Relaxed structures: Pt3Sn

The amount of Au in Pt3Sn was varied, by putting it in place of one Pt atom in cells of 36, 16 and 8 atoms. In each cell the atoms and the lattice relaxed.

Pt3Sn (Pm-3m), relaxed in LDA (GPAW):
{"group": "Pm-3m", "cell": {"a": 3.975}, "sites": [["Pt", "3c", 0, 0.5, 0.5], ["Sn", "1a", 0, 0, 0]]}

Au substituting for Pt in Pt3Sn (Pm-3m), 3.7% Au, relaxed in r2SCAN (our DFT code):
36
Lattice="4.0166 0.0055 8.0726 -8.0402 4.0341 0.0062 -0.0053 -8.0725 4.0334" pbc="T T T"
Pt -4.024 -2.01 2.017
Pt 0.004 -2.006 2.006
Pt -6.03 0.001 2.016
Pt -1.989 -0.008 2.024
Pt -3.999 2.003 2.023
Pt -2.016 -6.055 4.026
Sn -4.027 -4.042 4.044
Sn 0 -3.99 3.991
Pt -6.033 -2.023 4.034
Pt -2.028 -2.021 4.041
Sn -4.023 0 4.039
Pt -6.018 2.022 4.038
Sn -0.006 -0.043 4.082
Pt 1.983 -4.025 6.048
Au -0.006 -6.053 6.053
Pt -6.035 -4.047 6.06
Pt -2.017 -4.025 6.053
Pt -4.047 -2.002 6.056
Pt -0.01 -2.027 6.066
Pt -2.016 -0.001 6.063
Pt 2.005 0.002 6.054
Pt -4.022 2.011 6.062
Sn -4.018 3.999 8.035
Pt 2.005 -6.051 8.08
Pt -2.019 -6.049 8.078
Sn -4.024 -4.03 8.068
Sn -0.012 -3.993 8.117
Pt -2.036 -2.012 8.076
Pt 2.005 -2.014 8.073
Sn -4.032 0 8.077
Sn 0.003 0.006 8.075
Pt -1.994 2.019 8.075
Pt -0.01 -6.049 10.067
Pt -2.017 -4.033 10.092
Pt 2.005 -4.03 10.091
Pt -4.025 -2.018 10.118

Au substituting for Pt in Pt3Sn (Pm-3m), 3.7% Au, relaxed in PBEsol (our DFT code):
36
Lattice="3.9989 0.0042 8.0339 -8.0032 4.0152 0.0048 -0.0042 -8.0339 4.0148" pbc="T T T"
Pt -4.005 -2.003 2.01
Pt 0.003 -1.998 1.998
Pt -6 0.002 2.007
Pt -1.984 -0.008 2.013
Pt -3.981 1.996 2.012
Pt -2.002 -6.025 4.007
Sn -4.008 -4.022 4.024
Sn 0.001 -3.975 3.976
Pt -6.007 -2.011 4.014
Pt -2.017 -2.011 4.022
Sn -4.004 0 4.019
Pt -5.991 2.011 4.017
Sn -0.005 -0.039 4.058
Au -0.004 -6.024 6.024
Pt -6.006 -4.027 6.029
Pt -2.006 -4.006 6.025
Pt 1.979 -4.006 6.021
Pt -4.027 -1.996 6.027
Pt -0.008 -2.017 6.036
Pt -2.007 -0.001 6.032
Pt 1.997 0.002 6.025
Pt -4.003 2.003 6.029
Pt -2.005 -6.022 8.04
Pt 1.994 -6.023 8.042
Sn -4.004 -4.011 8.03
Pt -2.021 -2.002 8.037
Pt 1.997 -2.005 8.034
Sn -4.012 0 8.037
Sn 0.003 0.005 8.035
Pt -1.988 2.007 8.036
Sn -3.999 3.983 7.999
Sn -0.01 -3.979 8.074
Pt -0.008 -6.021 10.026
Pt -2.007 -4.015 10.044
Pt 1.997 -4.012 10.043
Pt -4.005 -2.008 10.061

Au substituting for Pt in Pt3Sn (Pm-3m), 3.7% Au, relaxed in HSE06 (our DFT code):
36
Lattice="4.0058 0.0053 8.0524 -8.0183 4.0237 0.006 -0.0053 -8.052 4.0235" pbc="T T T"
Pt -4.013 -2.006 2.016
Pt 0.003 -2.002 2.001
Pt -6.013 0.002 2.012
Pt -1.985 -0.008 2.018
Pt -3.988 1.999 2.018
Pt -2.006 -6.038 4.016
Sn -4.016 -4.032 4.035
Sn 0.001 -3.978 3.978
Pt -6.021 -2.016 4.024
Pt -2.021 -2.016 4.031
Sn -4.012 0 4.029
Pt -6.003 2.016 4.028
Sn -0.007 -0.045 4.075
Au -0.006 -6.038 6.038
Pt -6.02 -4.036 6.043
Pt -2.01 -4.015 6.039
Pt 1.979 -4.015 6.035
Pt -4.036 -1.999 6.041
Pt -2.011 -0.001 6.047
Pt 2 0.002 6.039
Pt -4.011 2.006 6.043
Pt -0.009 -2.022 6.052
Sn -4.013 -4.019 8.047
Sn -4.007 3.987 8.011
Pt -2.009 -6.035 8.058
Pt 1.995 -6.037 8.06
Sn -0.011 -3.981 8.1
Pt -2.027 -2.007 8.056
Pt 2 -2.009 8.053
Sn -4.021 -0.001 8.055
Sn 0.003 0.007 8.056
Pt -1.991 2.012 8.055
Pt -0.009 -6.034 10.049
Pt -2.012 -4.023 10.067
Pt 2 -4.02 10.066
Pt -4.014 -2.013 10.086

Au substituting for Pt in Pt3Sn (Pm-3m), 8.33% Au, relaxed in r2SCAN (our DFT code):
{"group": "I4/mmm", "cell": {"a": 8.108, "c": 8.02}, "sites": [["Au", "2a", 0, 0, 0], ["Pt", "2b", 0, 0, 0.5], ["Pt", "4c", 0, 0.5, 0], ["Pt", "16n", 0, 0.2511, 0.247], ["Sn", "8h", 0.2441, 0.2441, 0.5]]}

Au substituting for Pt in Pt3Sn (Pm-3m), 8.33% Au, relaxed in PBEsol (our DFT code):
{"group": "I4/mmm", "cell": {"a": 8.065, "c": 7.985}, "sites": [["Au", "2a", 0, 0, 0], ["Pt", "2b", 0, 0, 0.5], ["Pt", "4c", 0, 0.5, 0], ["Pt", "16n", 0, 0.2511, 0.2472], ["Sn", "8h", 0.2446, 0.2446, 0.5]]}

Au substituting for Pt in Pt3Sn (Pm-3m), 8.33% Au, relaxed in HSE06 (our DFT code):
{"group": "I4/mmm", "cell": {"a": 8.088, "c": 8.0}, "sites": [["Au", "2a", 0, 0, 0], ["Pt", "2b", 0, 0, 0.5], ["Pt", "4c", 0, 0.5, 0], ["Pt", "16n", 0, 0.2511, 0.247], ["Sn", "8h", 0.2438, 0.2438, 0.5]]}

Au substituting for Pt in Pt3Sn (Pm-3m), 16.7% Au, relaxed in r2SCAN (our DFT code):
{"group": "I4/mmm", "cell": {"a": 5.778, "c": 7.971}, "sites": [["Au", "2b", 0, 0, 0.5], ["Pt", "2a", 0, 0, 0], ["Pt", "8f", 0.25, 0.25, 0.25], ["Sn", "4c", 0, 0.5, 0]]}

Au substituting for Pt in Pt3Sn (Pm-3m), 16.7% Au, relaxed in PBEsol (our DFT code):
{"group": "I4/mmm", "cell": {"a": 5.746, "c": 7.937}, "sites": [["Au", "2b", 0, 0, 0.5], ["Pt", "2a", 0, 0, 0], ["Pt", "8f", 0.25, 0.25, 0.25], ["Sn", "4c", 0, 0.5, 0]]}

Au substituting for Pt in Pt3Sn (Pm-3m), 16.7% Au, relaxed in LDA (GPAW):
{"group": "I4/mmm", "cell": {"a": 5.703, "c": 7.885}, "sites": [["Au", "2b", 0, 0, 0.5], ["Pt", "2a", 0, 0, 0], ["Pt", "8f", 0.25, 0.25, 0.25], ["Sn", "4c", 0, 0.5, 0]]}

Au substituting for Pt in Pt3Sn (Pm-3m), 16.7% Au, relaxed in HSE06 (our DFT code):
{"group": "I4/mmm", "cell": {"a": 5.768, "c": 7.941}, "sites": [["Au", "2b", 0, 0, 0.5], ["Pt", "2a", 0, 0, 0], ["Pt", "8f", 0.25, 0.25, 0.25], ["Sn", "4c", 0, 0.5, 0]]}
